Relaxed structures: SnSi3

In SnSi3, a fraction x of the Sn atoms was replaced by C. Every composition used one cell of 8 atoms with 2 of these sites, and the atoms and the lattice relaxed.

SnSi3 (Pmmn), relaxed in MS-B86bl (VASP):
{"group": "Pmmn", "origin": 2, "cell": {"a": 4.041, "b": 8.099, "c": 5.775}, "sites": [["Si", "2b", 0.25, 0.75, 0.6635], ["Si", "4e", 0.25, 0.5069, 0.8871], ["Sn", "2a", 0.25, 0.25, 0.6118]]}

SnSi3 (Pmmn), relaxed in HSEsol (our DFT code):
{"group": "Pmmn", "origin": 2, "cell": {"a": 4.005, "b": 8.022, "c": 5.708}, "sites": [["Si", "2b", 0.25, 0.75, 0.6616], ["Si", "4e", 0.25, 0.5065, 0.8867], ["Sn", "2a", 0.25, 0.25, 0.6129]]}

SnSi3 (Pmmn), relaxed in LDA (CP2K):
{"group": "Pmmn", "origin": 2, "cell": {"a": 3.983, "b": 7.976, "c": 5.665}, "sites": [["Si", "2b", 0.25, 0.75, 0.6602], ["Si", "4e", 0.25, 0.5064, 0.8863], ["Sn", "2a", 0.25, 0.25, 0.6131]]}

SnCSi6 (Pmm2), relaxed in PBEsol (our DFT code):
{"group": "Pmm2", "cell": {"a": 3.648, "b": 7.596, "c": 5.267}, "sites": [["C", "1a", 0, 0, 0.3777], ["Si", "1b", 0, 0.5, 0.3262], ["Si", "1c", 0.5, 0, 0.5573], ["Si", "2g", 0, 0.2027, 0.1536], ["Si", "2h", 0.5, 0.2055, 0.8827], ["Sn", "1d", 0.5, 0.5, 0.6663]]}

SnCSi6 (Pmm2), relaxed in r2SCAN+rVV10 (VASP):
{"group": "Pmm2", "cell": {"a": 3.687, "b": 7.568, "c": 5.273}, "sites": [["C", "1a", 0, 0, 0.3759], ["Si", "1b", 0, 0.5, 0.3318], ["Si", "1c", 0.5, 0, 0.5622], ["Si", "2g", 0, 0.2045, 0.1513], ["Si", "2h", 0.5, 0.2089, 0.8839], ["Sn", "1d", 0.5, 0.5, 0.6597]]}

SnCSi6 (Pmm2), relaxed in MS-B86bl (VASP):
{"group": "Pmm2", "cell": {"a": 3.707, "b": 7.589, "c": 5.3}, "sites": [["C", "1a", 0, 0, 0.3762], ["Si", "1b", 0, 0.5, 0.3321], ["Si", "1c", 0.5, 0, 0.5614], ["Si", "2g", 0, 0.2041, 0.1506], ["Si", "2h", 0.5, 0.2078, 0.8844], ["Sn", "1d", 0.5, 0.5, 0.6604]]}

SnCSi6 (Pmm2), relaxed in HSE06 (our DFT code):
{"group": "Pmm2", "cell": {"a": 3.694, "b": 7.557, "c": 5.278}, "sites": [["C", "1a", 0, 0, 0.3756], ["Si", "1b", 0, 0.5, 0.3335], ["Si", "1c", 0.5, 0, 0.5618], ["Si", "2g", 0, 0.2041, 0.1512], ["Si", "2h", 0.5, 0.2091, 0.8841], ["Sn", "1d", 0.5, 0.5, 0.6586]]}

SnCSi6 (Pmm2), relaxed in HSEsol (our DFT code):
{"group": "Pmm2", "cell": {"a": 3.669, "b": 7.524, "c": 5.251}, "sites": [["C", "1a", 0, 0, 0.3762], ["Si", "1b", 0, 0.5, 0.3331], ["Si", "1c", 0.5, 0, 0.5602], ["Si", "2g", 0, 0.204, 0.1518], ["Si", "2h", 0.5, 0.2087, 0.8835], ["Sn", "1d", 0.5, 0.5, 0.6599]]}

SnCSi6 (Pmm2), relaxed in LDA (CP2K):
{"group": "Pmm2", "cell": {"a": 3.635, "b": 7.511, "c": 5.219}, "sites": [["C", "1a", 0, 0, 0.3762], ["Si", "1b", 0, 0.5, 0.3316], ["Si", "1c", 0.5, 0, 0.5595], ["Si", "2g", 0, 0.2038, 0.1524], ["Si", "2h", 0.5, 0.2083, 0.8827], ["Sn", "1d", 0.5, 0.5, 0.6624]]}

CSi3 (Pmmn), relaxed in MS-B86bl (VASP):
{"group": "Pmmn", "origin": 2, "cell": {"a": 3.432, "b": 7.025, "c": 4.964}, "sites": [["C", "2a", 0.25, 0.25, 0.6507], ["Si", "2b", 0.25, 0.75, 0.5588], ["Si", "4e", 0.25, 0.0164, 0.8486]]}

CSi3 (Pmmn), relaxed in HSEsol (our DFT code):
{"group": "Pmmn", "origin": 2, "cell": {"a": 3.395, "b": 6.969, "c": 4.922}, "sites": [["C", "2a", 0.25, 0.25, 0.6503], ["Si", "2b", 0.25, 0.75, 0.5577], ["Si", "4e", 0.25, 0.0169, 0.8479]]}

CSi3 (Pmmn), relaxed in LDA (CP2K):
{"group": "Pmmn", "origin": 2, "cell": {"a": 3.362, "b": 6.938, "c": 4.915}, "sites": [["C", "2a", 0.25, 0.25, 0.651], ["Si", "2b", 0.25, 0.75, 0.5583], ["Si", "4e", 0.25, 0.0165, 0.8469]]}
